Relaxed structures: Cd2SnPbAs2Sb2

In Cd2SnPbAs2Sb2, every Pb atom was replaced by Si or Ge. Each began in the structure of Cd2SnPbAs2Sb2, and the atoms and the lattice relaxed within its symmetry.

Cd2SnSiAs2Sb2 (P1), relaxed in PBEsol (GPAW):
8
Lattice="2.5061 -4.3716 3.584 2.5266 4.3757 3.5745 -7.3385 -0.0175 -0.0534" pbc="T T T"
Sb -1.127 -1.071 1.148
Cd 2.489 -3.185 3.557
Cd -1.142 3.171 3.553
Si -1.034 -1.004 3.726
Sn -4.714 0.979 3.673
Sb -2.25 -3.152 4.462
As 1.218 -1.1 4.497
As -2.205 0.936 4.474

Cd2SnGeAs2Sb2 (P1), relaxed in PBEsol (GPAW):
8
Lattice="2.5278 -4.3958 3.598 2.5381 4.3968 3.5919 -7.4182 -0.0089 -0.0316" pbc="T T T"
Sb -1.144 -1.074 1.103
Cd 2.511 -3.194 3.572
Cd -1.168 3.19 3.58
Ge -1.059 -1.016 3.748
Sn 2.644 1.003 3.749
Sb -2.31 -3.213 4.515
As 1.272 -1.105 4.542
As -2.269 0.99 4.525

Cd2SnGeAs2Sb2 (P1), held on the lattice of Cd2SnPbAs2Sb2, relaxed in r2SCAN (VASP):
8
Lattice="2.6194 -4.526 3.6909 2.6098 4.522 3.6927 -7.7381 0.0082 0.0242" pbc="T T T"
Sb -1.191 -1.124 1.155
Cd 2.609 -3.286 3.68
Cd -1.258 3.287 3.705
Ge -1.132 -1.032 3.873
Sn -5.007 1.038 3.88
Sb -2.421 -3.277 4.691
As 1.274 -1.115 4.652
As -2.417 1.002 4.678

Cd2SnGeAs2Sb2 (P1), held on the lattice of Cd2SnPbAs2Sb2, relaxed in PBEsol (GPAW):
8
Lattice="2.5925 -4.4797 3.6535 2.5839 4.4759 3.6549 -7.6744 0.0074 0.0341" pbc="T T T"
Sb -1.193 -1.098 1.134
Cd 2.582 -3.253 3.642
Cd -1.25 3.255 3.672
Ge -1.13 -1.026 3.838
Sn -4.972 1.029 3.849
Sb -2.417 -3.262 4.64
As 1.271 -1.12 4.622
As -2.396 1.012 4.651
